Relaxed structures: BaAg2GeS3Se

Biaxial strain was applied to BaAg2GeS3Se in the (100) plane. Positive strain is tensile. Indices refer to the conventional cell of the ordered crystal (P21). The atoms and the rest of the lattice relaxed, so that the only stress is the imposed one.

BaAg2GeS3Se (P21), relaxed in PBEsol (GPAW):
{"group": "P2_1", "cell": {"a": 7.02, "b": 6.737, "c": 8.053, "beta": 90.64}, "sites": [["Ag", "2a", 0.2391, 0.4949, 0.0551], ["Ag", "2a", 0.2606, 0.4741, 0.4332], ["Ba", "2a", 0.241, 0.9951, 0.7455], ["Ge", "2a", 0.2453, 0.9832, 0.2565], ["S", "2a", 0.0567, 0.8017, 0.0907], ["S", "2a", 0.0611, 0.1789, 0.4117], ["S", "2a", 0.4293, 0.7889, 0.4174], ["Se", "2a", 0.4451, 0.1836, 0.0914]]}

BaAg2GeS3Se (P21), -1% biaxial strain in the (100) plane, relaxed in HSE06 (VASP):
{"group": "P2_1", "cell": {"a": 7.25, "b": 6.739, "c": 8.1, "beta": 90.59}, "sites": [["Ag", "2a", 0.2404, 0.496, 0.0426], ["Ag", "2a", 0.2613, 0.475, 0.4423], ["Ba", "2a", 0.2408, 0.9916, 0.746], ["Ge", "2a", 0.2449, 0.9832, 0.2566], ["S", "2a", 0.0621, 0.803, 0.0954], ["S", "2a", 0.0685, 0.1768, 0.4102], ["S", "2a", 0.4238, 0.7927, 0.4137], ["Se", "2a", 0.4377, 0.182, 0.0935]]}

BaAg2GeS3Se (P21), -1% biaxial strain in the (100) plane, relaxed in PBEsol (GPAW):
{"group": "P2_1", "cell": {"a": 7.12, "b": 6.67, "c": 7.973, "beta": 90.55}, "sites": [["Ag", "2a", 0.2382, 0.4939, 0.054], ["Ag", "2a", 0.2617, 0.4736, 0.433], ["Ba", "2a", 0.2407, 0.9948, 0.7459], ["Ge", "2a", 0.2455, 0.9834, 0.2565], ["S", "2a", 0.0577, 0.8014, 0.09], ["S", "2a", 0.0621, 0.18, 0.4124], ["S", "2a", 0.4287, 0.7889, 0.4182], ["Se", "2a", 0.4446, 0.1843, 0.0904]]}

BaAg2GeS3Se (P21), -1% biaxial strain in the (100) plane, relaxed in r2SCAN (VASP):
{"group": "P2_1", "cell": {"a": 7.249, "b": 6.735, "c": 8.053, "beta": 90.6}, "sites": [["Ag", "2a", 0.2396, 0.4947, 0.055], ["Ag", "2a", 0.2588, 0.4765, 0.4347], ["Ba", "2a", 0.2413, 0.9925, 0.7461], ["Ge", "2a", 0.2454, 0.9829, 0.2564], ["S", "2a", 0.0615, 0.8024, 0.0938], ["S", "2a", 0.0672, 0.1775, 0.4101], ["S", "2a", 0.4254, 0.7915, 0.4147], ["Se", "2a", 0.4396, 0.1823, 0.0928]]}

BaAg2GeS3Se (P21), -2% biaxial strain in the (100) plane, relaxed in HSE06 (VASP):
{"group": "P2_1", "cell": {"a": 7.367, "b": 6.671, "c": 8.018, "beta": 90.6}, "sites": [["Ag", "2a", 0.2399, 0.4952, 0.0449], ["Ag", "2a", 0.2637, 0.4739, 0.4407], ["Ba", "2a", 0.2398, 0.9909, 0.7465], ["Ge", "2a", 0.245, 0.9837, 0.2565], ["S", "2a", 0.0639, 0.8025, 0.0942], ["S", "2a", 0.07, 0.1783, 0.4108], ["S", "2a", 0.4226, 0.793, 0.4151], ["Se", "2a", 0.4366, 0.1828, 0.0923]]}

BaAg2GeS3Se (P21), -2% biaxial strain in the (100) plane, relaxed in PBEsol (GPAW):
{"group": "P2_1", "cell": {"a": 7.224, "b": 6.603, "c": 7.892, "beta": 90.38}, "sites": [["Ag", "2a", 0.2365, 0.4927, 0.0528], ["Ag", "2a", 0.2629, 0.4733, 0.4333], ["Ba", "2a", 0.2406, 0.994, 0.7461], ["Ge", "2a", 0.2458, 0.9836, 0.2562], ["S", "2a", 0.0586, 0.8011, 0.0896], ["S", "2a", 0.0633, 0.1812, 0.4133], ["S", "2a", 0.4286, 0.7891, 0.4184], ["Se", "2a", 0.4437, 0.1853, 0.0889]]}

BaAg2GeS3Se (P21), -2% biaxial strain in the (100) plane, relaxed in r2SCAN (VASP):
{"group": "P2_1", "cell": {"a": 7.352, "b": 6.667, "c": 7.972, "beta": 90.5}, "sites": [["Ag", "2a", 0.2388, 0.4937, 0.0543], ["Ag", "2a", 0.2589, 0.4765, 0.4355], ["Ba", "2a", 0.2411, 0.9921, 0.7466], ["Ge", "2a", 0.2454, 0.9832, 0.2565], ["S", "2a", 0.0627, 0.8018, 0.093], ["S", "2a", 0.0678, 0.1786, 0.411], ["S", "2a", 0.4246, 0.7914, 0.4156], ["Se", "2a", 0.4389, 0.1831, 0.0918]]}

BaAg2GeS3Se (P21), -3% biaxial strain in the (100) plane, relaxed in HSE06 (VASP):
{"group": "P2_1", "cell": {"a": 7.477, "b": 6.603, "c": 7.936, "beta": 90.55}, "sites": [["Ag", "2a", 0.2385, 0.4939, 0.0453], ["Ag", "2a", 0.2653, 0.4732, 0.441], ["Ba", "2a", 0.2394, 0.9901, 0.7468], ["Ge", "2a", 0.2453, 0.9842, 0.2564], ["S", "2a", 0.0653, 0.8021, 0.0934], ["S", "2a", 0.0713, 0.1796, 0.4115], ["S", "2a", 0.4219, 0.7934, 0.4162], ["Se", "2a", 0.4357, 0.1837, 0.0909]]}

BaAg2GeS3Se (P21), -3% biaxial strain in the (100) plane, relaxed in PBEsol (GPAW):
{"group": "P2_1", "cell": {"a": 7.328, "b": 6.535, "c": 7.812, "beta": 90.23}, "sites": [["Ag", "2a", 0.2346, 0.491, 0.0517], ["Ag", "2a", 0.2643, 0.4729, 0.4342], ["Ba", "2a", 0.2402, 0.9932, 0.7464], ["Ge", "2a", 0.2461, 0.9841, 0.2561], ["S", "2a", 0.0597, 0.8006, 0.0895], ["S", "2a", 0.0645, 0.1826, 0.4141], ["S", "2a", 0.4284, 0.7895, 0.419], ["Se", "2a", 0.443, 0.1864, 0.0874]]}

BaAg2GeS3Se (P21), -3% biaxial strain in the (100) plane, relaxed in r2SCAN (VASP):
{"group": "P2_1", "cell": {"a": 7.458, "b": 6.599, "c": 7.891, "beta": 90.41}, "sites": [["Ag", "2a", 0.2369, 0.4923, 0.0531], ["Ag", "2a", 0.2595, 0.4764, 0.4365], ["Ba", "2a", 0.241, 0.9911, 0.7468], ["Ge", "2a", 0.2457, 0.9836, 0.2563], ["S", "2a", 0.0638, 0.8014, 0.0925], ["S", "2a", 0.069, 0.1798, 0.4118], ["S", "2a", 0.4241, 0.7916, 0.4161], ["Se", "2a", 0.4379, 0.1842, 0.0905]]}

BaAg2GeS3Se (P21), -3% biaxial strain in the (100) plane, other dimensions held, relaxed in HSE06 (VASP):
{"group": "P2_1", "cell": {"a": 7.141, "b": 6.603, "c": 7.936, "beta": 90.6}, "sites": [["Ag", "2a", 0.2391, 0.4942, 0.0321], ["Ag", "2a", 0.2568, 0.4761, 0.4546], ["Ba", "2a", 0.2423, 0.9941, 0.7465], ["Ge", "2a", 0.2451, 0.9831, 0.2574], ["S", "2a", 0.0589, 0.8018, 0.0947], ["S", "2a", 0.0607, 0.1761, 0.4099], ["S", "2a", 0.4293, 0.792, 0.4147], ["Se", "2a", 0.4427, 0.183, 0.0949]]}

BaAg2GeS3Se (P21), -3% biaxial strain in the (100) plane, other dimensions held, relaxed in PBEsol (GPAW):
{"group": "P2_1", "cell": {"a": 7.02, "b": 6.535, "c": 7.812, "beta": 90.6}, "sites": [["Ag", "2a", 0.2371, 0.4897, 0.052], ["Ag", "2a", 0.257, 0.4736, 0.4404], ["Ba", "2a", 0.2423, 0.0009, 0.7463], ["Ge", "2a", 0.2456, 0.9835, 0.2573], ["S", "2a", 0.0525, 0.1786, 0.4111], ["S", "2a", 0.0563, 0.8011, 0.0871], ["S", "2a", 0.4329, 0.7893, 0.4212], ["Se", "2a", 0.4518, 0.1836, 0.093]]}

BaAg2GeS3Se (P21), -3% biaxial strain in the (100) plane, other dimensions held, relaxed in r2SCAN (VASP):
{"group": "P2_1", "cell": {"a": 7.15, "b": 6.599, "c": 7.891, "beta": 90.63}, "sites": [["Ag", "2a", 0.2386, 0.4923, 0.0495], ["Ag", "2a", 0.2562, 0.4762, 0.4423], ["Ba", "2a", 0.2424, 0.996, 0.7465], ["Ge", "2a", 0.2452, 0.9831, 0.257], ["S", "2a", 0.0585, 0.802, 0.092], ["S", "2a", 0.0593, 0.177, 0.4097], ["S", "2a", 0.4299, 0.7913, 0.4163], ["Se", "2a", 0.4454, 0.1823, 0.0942]]}
